Relaxed structures: AuPd2InSn2

Films of AuPd2InSn2 with (11-20) faces were cut to different thicknesses. Each has the bulk's composition, and bare surfaces. Indices refer to the conventional cell of the ordered crystal (P-3m1). The in-plane lattice was held at the bulk's, and all atoms relaxed.

AuPd2InSn2 (P-3m1), relaxed in r2SCAN:
{"group": "P-3m1", "cell": {"a": 4.548, "c": 6.764}, "sites": [["Au", "1b", 0, 0, 0.5], ["In", "1a", 0, 0, 0], ["Pd", "2d", "1/3", "2/3", 0.8887], ["Sn", "2d", "1/3", "2/3", 0.3066]]}

The (11-20) surface of AuPd2InSn2 (P-3m1), 4.6 Å film, relaxed in r2SCAN:
12
Lattice="6.7638 0 0 0 7.8771 0 0 0 15.2777" pbc="T T F"
In 0 3.939 6.017
Sn 4.964 1.449 6.282
Sn 1.8 6.428 6.282
Pd 0.897 1.122 6.87
Pd 5.867 6.755 6.87
Au 3.382 3.939 7.269
Au 3.382 0 8.009
Pd 5.867 2.816 8.408
Pd 0.897 5.061 8.408
Sn 1.8 2.489 8.996
Sn 4.964 5.388 8.996
In 0 0 9.26

The (11-20) surface of AuPd2InSn2 (P-3m1), 4.6 Å film, relaxed in PBEsol:
12
Lattice="6.3837 0 0 0 7.941 0 0 0 15.2777" pbc="T T F"
In 0 3.971 6.193
Sn 4.439 1.349 6.436
Sn 1.945 6.592 6.436
Pd 0.842 1.236 6.75
Au 3.192 3.971 6.742
Pd 5.541 6.705 6.75
Au 3.192 0 8.535
Pd 5.541 2.734 8.528
Pd 0.842 5.207 8.528
Sn 1.945 2.622 8.842
Sn 4.439 5.319 8.842
In 0 0 9.084

The (11-20) surface of AuPd2InSn2 (P-3m1), 6.8 Å film, relaxed in r2SCAN:
18
Lattice="6.7638 0 0 0 7.8771 0 0 0 17.5555" pbc="T T F"
In 0 3.939 6.313
Sn 4.674 1.177 6.355
Sn 2.09 6.7 6.355
Pd 0.644 1.338 6.624
Pd 6.12 6.539 6.624
Au 3.382 3.939 6.699
In 0 0 8.778
Au 3.382 0 8.778
Pd 4.736 2.452 8.778
Sn 1.92 2.583 8.778
Sn 4.844 5.294 8.778
Pd 2.028 5.425 8.778
Pd 0.644 1.338 10.932
Au 3.382 3.939 10.856
Pd 6.12 6.539 10.932
Sn 4.674 1.177 11.2
In 0 3.939 11.243
Sn 2.09 6.7 11.2

The (11-20) surface of AuPd2InSn2 (P-3m1), 6.8 Å film, relaxed in PBEsol:
18
Lattice="6.3837 0 0 0 7.941 0 0 0 17.5555" pbc="T T F"
Sn 4.329 1.22 6.311
In 0 3.971 6.322
Sn 2.055 6.721 6.311
Pd 0.672 1.341 6.629
Pd 5.712 6.6 6.629
Au 3.192 3.971 6.696
In 0 0 8.778
Au 3.192 0 8.778
Pd 4.646 2.423 8.778
Sn 1.822 2.641 8.778
Sn 4.562 5.3 8.778
Pd 1.738 5.518 8.778
Pd 0.672 1.341 10.926
Au 3.192 3.971 10.86
Pd 5.712 6.6 10.926
Sn 4.329 1.22 11.245
In 0 3.971 11.233
Sn 2.055 6.721 11.245

The (11-20) surface of AuPd2InSn2 (P-3m1), 9.1 Å film, relaxed in r2SCAN:
24
Lattice="6.7638 0 0 0 7.8771 0 0 0 19.8332" pbc="T T F"
In 0 3.939 6.207
Sn 4.811 1.377 6.391
Sn 1.953 6.5 6.391
Pd 0.816 1.261 6.716
Pd 5.948 6.616 6.716
Au 3.382 3.939 6.91
Au 3.382 0 8.474
Pd 5.913 2.657 8.667
Pd 0.85 5.22 8.667
In 0 0 8.901
Sn 2.003 2.564 8.866
Sn 4.761 5.313 8.866
In 0 3.939 10.932
Sn 4.761 1.374 10.967
Sn 2.003 6.503 10.967
Pd 0.85 1.281 11.166
Pd 5.913 6.596 11.166
Au 3.382 3.939 11.359
Au 3.382 0 12.923
Pd 5.948 2.677 13.117
Pd 0.816 5.2 13.117
Sn 1.953 2.562 13.442
Sn 4.811 5.315 13.442
In 0 0 13.626

The (11-20) surface of AuPd2InSn2 (P-3m1), 9.1 Å film, relaxed in PBEsol:
24
Lattice="6.3837 0 0 0 7.941 0 0 0 19.8332" pbc="T T F"
Sn 4.5 1.378 6.325
In 0 3.971 6.274
Sn 1.884 6.563 6.325
Pd 0.884 1.251 6.756
Au 3.192 3.971 6.752
Pd 5.5 6.69 6.756
Au 3.192 0 8.465
Pd 5.534 2.65 8.659
Pd 0.85 5.291 8.659
In 0 0 8.921
Sn 1.988 2.629 8.87
Sn 4.396 5.312 8.87
In 0 3.971 10.912
Sn 4.396 1.341 10.963
Sn 1.988 6.6 10.963
Pd 0.85 1.32 11.174
Pd 5.534 6.621 11.174
Au 3.192 3.971 11.368
Au 3.192 0 13.081
Pd 5.5 2.719 13.078
Pd 0.884 5.222 13.078
Sn 1.884 2.592 13.508
Sn 4.5 5.349 13.508
In 0 0 13.559
